Relaxed structures: Nb5W4Mo

Films of Nb5W4Mo with (101) faces were cut to different thicknesses. Each has the bulk's composition, and bare surfaces. Indices refer to the conventional cell of the ordered crystal (P4/mmm). On the cubic axes of the simpler crystal in which Mo and W aren't told apart, (101) is of the type {510}. The in-plane lattice was held at the bulk's, and all atoms relaxed.

The (101) surface of Nb5W4Mo (P4/mmm), 6.3 Å film, relaxed in r2SCAN:
20
Lattice="16.4873 0 0 0 3.2228 0 0 0 18.6582" pbc="T T F"
Nb 9.296 0 6.682
W 1.579 1.611 6.757
Nb 12.711 0 7.106
W 4.081 1.611 7.139
Nb 15.994 0 7.748
Mo 7.607 1.611 7.794
W 10.727 1.611 8.258
Nb 2.531 0 8.625
Nb 5.692 0 8.909
W 14.002 1.611 8.857
Nb 8.9 0 9.749
W 0.59 1.611 9.802
Nb 12.06 0 10.033
W 3.865 1.611 10.401
Nb 15.085 0 10.91
Mo 6.985 1.611 10.864
W 10.511 1.611 11.519
Nb 1.881 0 11.552
W 13.013 1.611 11.901
Nb 5.296 0 11.976

The (101) surface of Nb5W4Mo (P4/mmm), 6.3 Å film, relaxed in PBEsol:
20
Lattice="16.3592 0 0 0 3.2026 0 0 0 18.6582" pbc="T T F"
Nb 9.223 0 6.674
W 1.61 1.601 6.797
Nb 12.648 0 7.099
W 4.117 1.601 7.187
Nb 15.884 0 7.76
Mo 7.547 1.601 7.797
W 10.646 1.601 8.237
Nb 2.522 0 8.661
Nb 5.651 0 8.941
W 13.898 1.601 8.857
Nb 8.827 0 9.717
W 0.58 1.601 9.801
Nb 11.956 0 9.998
W 3.833 1.601 10.421
Nb 14.953 0 10.898
Mo 6.931 1.601 10.862
W 10.361 1.601 11.471
Nb 1.83 0 11.559
W 12.868 1.601 11.861
Nb 5.255 0 11.985

The (101) surface of Nb5W4Mo (P4/mmm), 9.4 Å film, relaxed in r2SCAN:
30
Lattice="16.4873 0 0 0 3.2228 0 0 0 21.7988" pbc="T T F"
Nb 9.347 0 6.632
W 1.649 1.611 6.714
Nb 12.684 0 7.211
W 4.172 1.611 7.165
Nb 15.998 0 7.69
Mo 7.617 1.611 7.699
W 10.747 1.611 8.31
Nb 2.543 0 8.592
Nb 5.715 0 8.919
W 14.001 1.611 8.882
Nb 8.851 0 9.647
W 0.608 1.611 9.666
Nb 12.068 0 10.175
W 3.855 1.611 10.319
Nb 15.224 0 10.899
Mo 6.98 1.611 10.899
W 10.105 1.611 11.48
Nb 1.892 0 11.624
W 13.352 1.611 12.133
Nb 5.109 0 12.152
Nb 8.245 0 12.879
W 16.447 1.611 12.917
Nb 11.417 0 13.207
W 3.213 1.611 13.489
Nb 14.449 0 14.108
Mo 6.342 1.611 14.099
Nb 1.276 0 14.587
W 9.788 1.611 14.634
W 12.311 1.611 15.084
Nb 4.613 0 15.167

The (101) surface of Nb5W4Mo (P4/mmm), 9.4 Å film, relaxed in PBEsol:
30
Lattice="16.3592 0 0 0 3.2026 0 0 0 21.7988" pbc="T T F"
Nb 9.279 0 6.653
W 1.623 1.601 6.749
Nb 12.595 0 7.223
W 4.173 1.601 7.208
Nb 15.87 0 7.703
Mo 7.556 1.601 7.723
W 10.666 1.601 8.325
Nb 2.525 0 8.61
Nb 5.677 0 8.943
W 13.898 1.601 8.898
Nb 8.784 0 9.645
W 0.606 1.601 9.678
Nb 11.976 0 10.171
W 3.826 1.601 10.329
Nb 15.105 0 10.899
Mo 6.926 1.601 10.899
W 10.026 1.601 11.47
Nb 1.875 0 11.627
W 13.245 1.601 12.121
Nb 5.067 0 12.154
Nb 8.175 0 12.855
W 16.313 1.601 12.901
Nb 11.326 0 13.189
W 3.185 1.601 13.474
Nb 14.34 0 14.096
Mo 6.295 1.601 14.076
Nb 1.257 0 14.575
W 9.679 1.601 14.591
W 12.228 1.601 15.049
Nb 4.573 0 15.146

The (101) surface of Nb5W4Mo (P4/mmm), 12.6 Å film, relaxed in r2SCAN:
40
Lattice="16.4873 0 0 0 3.2228 0 0 0 24.9395" pbc="T T F"
Nb 9.389 0 6.629
W 1.677 1.611 6.689
Nb 12.729 0 7.226
W 4.206 1.611 7.153
Nb 16.04 0 7.654
Mo 7.681 1.611 7.682
W 10.793 1.611 8.329
Nb 2.58 0 8.563
Nb 5.753 0 8.905
W 14.014 1.611 8.881
Nb 8.903 0 9.643
W 0.63 1.611 9.628
Nb 12.079 0 10.229
W 3.879 1.611 10.321
Mo 6.987 1.611 10.849
Nb 15.226 0 10.873
W 10.155 1.611 11.519
Nb 1.903 0 11.595
W 13.336 1.611 12.13
Nb 5.109 0 12.154
Nb 8.218 0 12.785
W 16.48 1.611 12.809
Nb 11.425 0 13.344
W 3.173 1.611 13.42
Nb 14.589 0 14.067
Mo 6.341 1.611 14.091
W 9.449 1.611 14.619
Nb 1.249 0 14.711
Nb 4.425 0 15.296
W 12.698 1.611 15.312
Nb 7.575 0 16.034
W 15.801 1.611 16.058
Nb 10.748 0 16.377
W 2.535 1.611 16.61
Nb 13.775 0 17.286
Mo 5.647 1.611 17.258
Nb 0.598 0 17.713
W 9.122 1.611 17.786
Nb 3.939 0 18.31
W 11.651 1.611 18.25

The (101) surface of Nb5W4Mo (P4/mmm), 12.6 Å film, relaxed in PBEsol:
40
Lattice="16.3592 0 0 0 3.2026 0 0 0 24.9395" pbc="T T F"
Nb 9.305 0 6.665
W 1.625 1.601 6.739
Nb 12.617 0 7.248
W 4.194 1.601 7.21
Nb 15.893 0 7.678
Mo 7.603 1.601 7.72
W 10.699 1.601 8.354
Nb 2.546 0 8.587
Nb 5.702 0 8.938
W 13.897 1.601 8.908
Nb 8.825 0 9.656
W 0.618 1.601 9.655
Nb 11.976 0 10.238
W 3.838 1.601 10.337
Nb 15.101 0 10.882
Mo 6.925 1.601 10.867
W 10.072 1.601 11.523
Nb 1.883 0 11.605
W 13.232 1.601 12.132
Nb 5.066 0 12.164
Nb 8.158 0 12.775
W 16.351 1.601 12.808
Nb 11.341 0 13.334
W 3.152 1.601 13.416
Nb 14.483 0 14.057
Mo 6.3 1.601 14.072
W 9.387 1.601 14.602
Nb 1.248 0 14.702
Nb 4.4 0 15.284
W 12.606 1.601 15.285
Nb 7.522 0 16.001
W 15.687 1.601 16.032
Nb 10.678 0 16.352
W 2.525 1.601 16.586
Mo 5.621 1.601 17.219
Nb 13.691 0 17.262
Nb 0.608 0 17.691
W 9.031 1.601 17.729
W 11.6 1.601 18.201
Nb 3.919 0 18.275
